Relaxed structures: Bi2Se3

In Bi2Se3, one Se atom in 21 (3-fold site) was replaced by Sb or I. All runs used one cell of 35 atoms, in which the atoms and the lattice relaxed.

Bi2Se3 (R-3m), relaxed in LDA (CP2K):
{"group": "R-3m", "cell": {"a": 4.117, "c": 28.034}, "sites": [["Bi", "6c", 0, 0, 0.4009], ["Se", "3a", 0, 0, 0], ["Se", "6c", 0, 0, 0.2099]]}

Sb substituting for Se (3-fold site) in Bi2Se3 (R-3m), 1 in 21, relaxed in r2SCAN+D3(BJ) (our DFT code):
{"group": "R3", "cell": {"a": 10.986, "c": 29.132}, "sites": [["Bi", "3a", 0, 0, 0.398], ["Bi", "3a", 0, 0, 0.6006], ["Bi", "9b", 0.0457, 0.8078, 0.0643], ["Bi", "9b", 0.048, 0.811, 0.2671], ["Bi", "9b", 0.1424, 0.4279, 0.4035], ["Bi", "9b", 0.1428, 0.4253, 0.6002], ["Sb", "3a", 0, 0, 0.7983], ["Se", "3a", 0, 0, 0], ["Se", "3a", 0, 0, 0.2132], ["Se", "9b", 0.0449, 0.8104, 0.4523], ["Se", "9b", 0.0466, 0.8086, 0.6658], ["Se", "9b", 0.0485, 0.811, 0.8799], ["Se", "9b", 0.1425, 0.4306, 0.2136], ["Se", "9b", 0.1449, 0.4326, 0.7854], ["Se", "9b", 0.1465, 0.4293, 0.9977]]}

Sb substituting for Se (3-fold site) in Bi2Se3 (R-3m), 1 in 21, relaxed in rVV10 (our DFT code):
{"group": "R3", "cell": {"a": 11.224, "c": 29.027}, "sites": [["Bi", "3a", 0, 0, 0.4001], ["Bi", "3a", 0, 0, 0.599], ["Bi", "9b", 0.0456, 0.8076, 0.066], ["Bi", "9b", 0.0474, 0.8108, 0.2659], ["Bi", "9b", 0.1405, 0.4264, 0.4038], ["Bi", "9b", 0.1427, 0.4254, 0.5993], ["Sb", "3a", 0, 0, 0.7995], ["Se", "3a", 0, 0, 0.2105], ["Se", "3a", 0, 0, 0], ["Se", "9b", 0.0457, 0.8104, 0.455], ["Se", "9b", 0.047, 0.8093, 0.6658], ["Se", "9b", 0.0485, 0.8108, 0.8774], ["Se", "9b", 0.1423, 0.4297, 0.2111], ["Se", "9b", 0.144, 0.4322, 0.7881], ["Se", "9b", 0.1476, 0.4292, 0.9978]]}

Sb substituting for Se (3-fold site) in Bi2Se3 (R-3m), 1 in 21, relaxed in LDA (CP2K):
{"group": "R3", "cell": {"a": 10.905, "c": 28.043}, "sites": [["Bi", "3a", 0, 0, 0.4003], ["Bi", "3a", 0, 0, 0.5988], ["Bi", "9b", 0.046, 0.8077, 0.0663], ["Bi", "9b", 0.0479, 0.8111, 0.266], ["Bi", "9b", 0.1407, 0.4267, 0.4036], ["Bi", "9b", 0.143, 0.426, 0.5992], ["Sb", "3a", 0, 0, 0.8], ["Se", "3a", 0, 0, 0.2092], ["Se", "3a", 0, 0, 0], ["Se", "9b", 0.0461, 0.8105, 0.4566], ["Se", "9b", 0.0467, 0.8094, 0.6659], ["Se", "9b", 0.0488, 0.811, 0.8759], ["Se", "9b", 0.1422, 0.4295, 0.2095], ["Se", "9b", 0.1439, 0.4319, 0.7897], ["Se", "9b", 0.1472, 0.429, 0.9978]]}

I substituting for Se (3-fold site) in Bi2Se3 (R-3m), 1 in 21, relaxed in r2SCAN+D3(BJ) (our DFT code):
{"group": "R3", "cell": {"a": 11.078, "c": 29.445}, "sites": [["Bi", "3a", 0, 0, 0.4005], ["Bi", "3a", 0, 0, 0.6018], ["Bi", "9b", 0.0426, 0.8066, 0.0659], ["Bi", "9b", 0.052, 0.811, 0.2666], ["Bi", "9b", 0.1288, 0.4114, 0.3944], ["Bi", "9b", 0.145, 0.4289, 0.6019], ["I", "3a", 0, 0, 0.7913], ["Se", "3a", 0, 0, 0.216], ["Se", "3a", 0, 0, 0], ["Se", "9b", 0.0473, 0.8106, 0.6665], ["Se", "9b", 0.0486, 0.8079, 0.8838], ["Se", "9b", 0.0488, 0.8106, 0.4504], ["Se", "9b", 0.1395, 0.4302, 0.7835], ["Se", "9b", 0.1425, 0.4271, 0.0011], ["Se", "9b", 0.1427, 0.4285, 0.216]]}

I substituting for Se (3-fold site) in Bi2Se3 (R-3m), 1 in 21, relaxed in rVV10 (our DFT code):
{"group": "R3", "cell": {"a": 11.304, "c": 29.196}, "sites": [["Bi", "3a", 0, 0, 0.4], ["Bi", "3a", 0, 0, 0.5976], ["Bi", "9b", 0.0492, 0.2377, 0.0664], ["Bi", "9b", 0.0508, 0.2557, 0.271], ["Bi", "9b", 0.1399, 0.7092, 0.5989], ["Bi", "9b", 0.1451, 0.7194, 0.4016], ["I", "3a", 0, 0, 0.2072], ["Se", "3a", 0, 0, 0.7873], ["Se", "3a", 0, 0, 0.9999], ["Se", "9b", 0.0431, 0.2368, 0.8798], ["Se", "9b", 0.0468, 0.2377, 0.4539], ["Se", "9b", 0.0496, 0.2393, 0.6657], ["Se", "9b", 0.1407, 0.7156, 0.7858], ["Se", "9b", 0.1438, 0.7157, 0.2129], ["Se", "9b", 0.1439, 0.714, 0]]}

I substituting for Se (3-fold site) in Bi2Se3 (R-3m), 1 in 21, relaxed in LDA (CP2K):
{"group": "R3", "cell": {"a": 10.991, "c": 28.272}, "sites": [["Bi", "3a", 0, 0, 0.4019], ["Bi", "3a", 0, 0, 0.6], ["Bi", "9b", 0.0426, 0.8066, 0.0675], ["Bi", "9b", 0.0529, 0.8121, 0.2653], ["Bi", "9b", 0.1288, 0.4113, 0.3958], ["Bi", "9b", 0.1448, 0.4288, 0.6005], ["I", "3a", 0, 0, 0.794], ["Se", "3a", 0, 0, 0.0003], ["Se", "3a", 0, 0, 0.2116], ["Se", "9b", 0.0471, 0.8104, 0.6666], ["Se", "9b", 0.049, 0.8108, 0.4548], ["Se", "9b", 0.0491, 0.8071, 0.8799], ["Se", "9b", 0.1394, 0.4301, 0.788], ["Se", "9b", 0.1422, 0.4292, 0.2116], ["Se", "9b", 0.1449, 0.4273, 0.0008]]}
